SnZrPtSTe4Se (Cm)

This crystal was derived from SnPt2SSe5 (Cm; itself made from PtSe2 by substitution) by replacing 80% of the Se by Te in an ordered pattern, then replacing 50% of the Pt by Zr in an ordered pattern.

The geometry is from PBEsol (420 eV cutoff) under symmetry constraints. Values from r2SCAN follow a separate relaxation.

Computing times, on virtual CPUs of a shared AMD EPYC server
Method | k-points | One run
PBEsol | 7×5×7 | 2.2 min on 1 CPU
r2SCAN | 7×5×7 | 2.1 min on 1 CPU
One run is the wall time to compute the 9-atom cell from scratch, at fixed geometry with those k-points, plus any analysis of its bands, orbitals and charges, which differs between methods.

Spin-orbit coupling is left out of the properties listed below, though the crystal holds Pt and Te. The formation energy's elemental references include the S8 molecule.

{"space_group": "Cm (No. 8)", "abc_angstrom": [19.561, 3.896, 6.129], "angles": [90, 91.7, 90], "sites": [["S", "2a", 0.2191, 0, 0.2361], ["Se", "2a", 0.4382, 0, 0.7679], ["Te", "2a", 0.8796, 0, 0.2785], ["Te", "2a", 0.774, 0, 0.6661], ["Te", "2a", 0.1242, 0, 0.7619], ["Te", "2a", 0.5743, 0, 0.285], ["Sn", "2a", 0.9984, 0, 0.011], ["Zr", "2a", 0.3117, 0, 0.9861], ["Pt", "2a", 0.6804, 0, 0.0073]]}

Sn has 2 Se at 2.70 and 4 Te at 2.88 to 2.95 Å.

Property | PBEsol | r2SCAN
Band gap (eV) | 0.00 | 0.25
Formation energy (eV/atom) | −0.526 | −0.610
Volume per atom (Å³) | 25.94 | 28.67
Bulk modulus (GPa) | 37 | 23
Shear modulus (GPa) | 20 | 15
Debye temperature from elasticity (K) | 183 | 164

It has no band gap in PBEsol. The machine-learned potential MACE-MPA-0 has no result, as it relaxes the crystal to another structure.

At 0 K, PBEsol finds no imaginary vibration at the zone centre.